Relaxed structures: MgRhF6

In MgRhF6, one Rh atom in 4 was replaced by Sb or Bi. All runs used one cell of 32 atoms, in which the atoms and the lattice relaxed.

MgRhF6 (R-3), spin-polarized, relaxed in r2SCAN:
{"group": "R-3", "cell": {"a": 4.997, "c": 13.553}, "sites": [["F", "18f", 0.0089, 0.6379, 0.2491], ["Mg", "3a", 0, 0, 0], ["Rh", "3b", 0, 0, 0.5]]}

MgRhF6 (R-3), spin-polarized, relaxed in r2SCAN+D3(BJ):
{"group": "R-3", "cell": {"a": 4.938, "c": 13.551}, "sites": [["F", "18f", 0.0087, 0.3638, 0.2492], ["Mg", "3a", 0, 0, 0], ["Rh", "3b", 0, 0, 0.5]]}

Sb substituting for Rh in MgRhF6 (R-3), 1 in 4, spin-polarized, relaxed in r2SCAN:
{"group": "R-3", "cell": {"a": 10.021, "c": 13.627}, "sites": [["F", "18f", 0.004, 0.3183, 0.2477], ["F", "18f", 0.0048, 0.188, 0.7484], ["F", "18f", 0.0091, 0.1577, 0.4194], ["F", "18f", 0.0204, 0.8509, 0.9147], ["Mg", "3a", 0, 0, 0], ["Mg", "9e", 0, 0.5, 0], ["Rh", "9d", 0, 0.5, 0.5], ["Sb", "3b", 0, 0, 0.5]]}

Sb substituting for Rh in MgRhF6 (R-3), 1 in 4, spin-polarized, relaxed in PBEsol:
{"group": "R-3", "cell": {"a": 10.186, "c": 13.585}, "sites": [["F", "18f", 0.0028, 0.3122, 0.2463], ["F", "18f", 0.0044, 0.1927, 0.7479], ["F", "18f", 0.011, 0.1574, 0.4191], ["F", "18f", 0.0268, 0.8559, 0.9155], ["Mg", "3a", 0, 0, 0], ["Mg", "9e", 0, 0.5, 0], ["Rh", "9d", 0, 0.5, 0.5], ["Sb", "3b", 0, 0, 0.5]]}

Sb substituting for Rh in MgRhF6 (R-3), 1 in 4, spin-polarized, relaxed in r2SCAN+D3(BJ):
{"group": "R-3", "cell": {"a": 9.902, "c": 13.624}, "sites": [["F", "18f", 0.004, 0.322, 0.248], ["F", "18f", 0.0046, 0.1842, 0.7485], ["F", "18f", 0.0063, 0.1581, 0.4193], ["F", "18f", 0.0166, 0.8474, 0.9146], ["Mg", "3a", 0, 0, 0], ["Mg", "9e", 0, 0.5, 0], ["Rh", "9d", 0, 0.5, 0.5], ["Sb", "3b", 0, 0, 0.5]]}

Bi substituting for Rh in MgRhF6 (R-3), 1 in 4, spin-polarized, relaxed in r2SCAN:
{"group": "R-3", "cell": {"a": 10.078, "c": 13.858}, "sites": [["Bi", "3b", 0, 0, 0.5], ["F", "18f", 0.0051, 0.3181, 0.2431], ["F", "18f", 0.0053, 0.1714, 0.4086], ["F", "18f", 0.0096, 0.1898, 0.7507], ["F", "18f", 0.028, 0.8565, 0.9155], ["Mg", "3a", 0, 0, 0], ["Mg", "9e", 0, 0.5, 0], ["Rh", "9d", 0, 0.5, 0.5]]}

Bi substituting for Rh in MgRhF6 (R-3), 1 in 4, spin-polarized, relaxed in PBEsol (doubtful):
{"group": "R-3", "cell": {"a": 10.312, "c": 13.817}, "sites": [["Bi", "3b", 0, 0, 0.5], ["F", "18f", 0.0022, 0.3089, 0.2401], ["F", "18f", 0.0101, 0.1961, 0.7503], ["F", "18f", 0.0116, 0.1744, 0.4075], ["F", "18f", 0.0359, 0.8631, 0.9166], ["Mg", "3a", 0, 0, 0], ["Mg", "9e", 0, 0.5, 0], ["Rh", "9d", 0, 0.5, 0.5]]}
